Relaxed structures: InGaAl2O6

Films of InGaAl2O6 with (10-10) faces were cut to different thicknesses. Each has the bulk's composition, and bare surfaces. The in-plane lattice was held at the bulk's, and all atoms relaxed.

The (10-10) surface of InGaAl2O6 (P-3m1), 5.5 Å film, relaxed in PBEsol (Quantum ESPRESSO):
20
Lattice="3.1619 0 0 0 11.8234 0 0 0 17.566" pbc="T T F"
O 0 7.3 6.403
O 0 10.653 6.708
O 1.581 2.899 7.057
Al 0 8.927 7.112
In 1.581 6.24 7.368
Ga 1.581 11.573 7.575
Al 0 2.978 7.737
O 1.581 8.819 7.95
O 0 4.978 7.994
O 0 0.898 8.12
O 1.581 10.925 9.446
O 0 3.004 9.616
O 1.581 6.845 9.572
Al 1.581 8.845 9.829
Ga 0 0.25 9.991
In 0 5.583 10.198
Al 1.581 2.896 10.454
O 0 8.924 10.509
O 1.581 1.17 10.858
O 1.581 4.523 11.163

The (10-10) surface of InGaAl2O6 (P-3m1), 8.2 Å film, relaxed in PBEsol (Quantum ESPRESSO):
30
Lattice="3.1619 0 0 0 11.8234 0 0 0 20.3056" pbc="T T F"
O 0 7.298 6.282
O 0 10.758 6.639
Al 0 8.988 6.879
In 1.581 6.192 7.239
O 1.581 2.798 7.311
Ga 1.581 11.629 7.615
O 1.581 8.906 7.72
Al 0 2.945 7.998
O 0 4.986 7.994
O 0 0.818 8.324
O 1.581 7.012 9.293
O 1.581 10.758 9.424
Al 1.581 8.881 9.575
O 0 3.021 9.867
Ga 0 0 10.153
In 0 5.912 10.153
O 0 8.802 10.438
Al 1.581 2.942 10.731
O 1.581 1.065 10.881
O 1.581 4.811 11.012
O 0 11.005 11.981
O 0 6.837 12.312
Al 0 8.879 12.307
O 1.581 2.917 12.586
Ga 1.581 0.194 12.691
O 1.581 9.025 12.994
In 1.581 5.631 13.067
Al 0 2.835 13.427
O 0 1.065 13.667
O 0 4.526 14.024

The (10-10) surface of InGaAl2O6 (P-3m1), 11.0 Å film, relaxed in PBEsol (Quantum ESPRESSO):
40
Lattice="3.1619 0 0 0 11.8234 0 0 0 23.0452" pbc="T T F"
O 0 7.313 6.251
O 0 10.81 6.643
Al 0 9.024 6.816
In 1.581 6.191 7.204
O 1.581 2.751 7.389
O 1.581 8.944 7.645
Ga 1.581 11.666 7.643
O 0 4.966 7.967
Al 0 2.862 8.088
O 0 0.829 8.389
O 1.581 7.019 9.23
O 1.581 10.775 9.423
Al 1.581 8.883 9.471
O 0 2.974 9.971
In 0 5.839 10.063
Ga 0 11.809 10.217
O 0 8.871 10.329
Al 1.581 2.928 10.875
O 1.581 0.993 11.025
O 1.581 4.823 11.021
O 0 7 12.024
O 0 10.83 12.02
Al 0 8.895 12.17
O 1.581 2.952 12.716
Ga 1.581 0.014 12.829
In 1.581 5.985 12.982
O 1.581 8.849 13.074
O 0 1.048 13.622
Al 0 2.94 13.574
O 0 4.804 13.815
O 1.581 10.994 14.657
Al 1.581 8.962 14.957
O 1.581 6.858 15.079
Ga 0 0.157 15.403
O 0 2.879 15.4
O 0 9.072 15.656
In 0 5.632 15.841
Al 1.581 2.799 16.229
O 1.581 1.013 16.402
O 1.581 4.51 16.794
